Computed properties of ZnB2ZrO6 (R-3)

ZnB2ZrO6 was derived from CdB2ZrO6 (R-3; itself made from InBO3 by substitution) by replacing Cd by Zn.

VASP relaxed the cell in PBE, with PBE PAW potentials (B, O, Zn, Zr_sv), a 520 eV cutoff, Gaussian smearing of 0.02 eV. That geometry also served for the hybrid HSE06@PBE (GPAW). A copy was also relaxed with the machine-learned potential MACE-MPA-0.

Computing times, on virtual CPUs of a shared server
Method | k-points | One run
PBE (VASP) | 7×7×7 | not given
HSE06@PBE (GPAW) | 4×4×4 | 6.7 min on 4 CPUs
MACE-MPA-0 | n/a | under 1 s on 1 CPU
One run is the wall time to compute the 10-atom cell from scratch, at fixed geometry with those k-points, plus any analysis of its bands, orbitals and charges, which differs between methods.

Method | Band gap (eV) | Formation energy (eV/atom) | Volume per atom (Å³) | Bulk modulus (GPa)
PBE | 4.04 | −2.506 | 10.26 | n/a
HSE06@PBE | 6.23 | n/a | n/a | n/a
MACE-MPA-0 | n/a | −2.638 | 10.35 | 136

In PBE the gap is nearly direct; the valence edge is mainly O p; the conduction edge is mainly Zr d.

At 0 K, MACE-MPA-0 finds no imaginary vibration in a supercell of 80 atoms.

The crystal is trigonal (R-3). Its primitive cell in JSON:
{"lattice_angstrom": [[2.4063, -1.3893, -5.1158], [-2.4063, -1.3893, -5.1158], [0.0, 2.7785, -5.1158]], "species": ["B", "B", "O", "O", "O", "O", "O", "O", "Zr", "Zn"], "fractional": [[0.7489, 0.7489, 0.7489], [0.2511, 0.2511, 0.2511], [0.9575, 0.534, 0.2569], [0.2569, 0.9575, 0.534], [0.534, 0.2569, 0.9575], [0.0425, 0.466, 0.7431], [0.7431, 0.0425, 0.466], [0.466, 0.7431, 0.0425], [0.5, 0.5, 0.5], [0.0, 0.0, 0.0]]}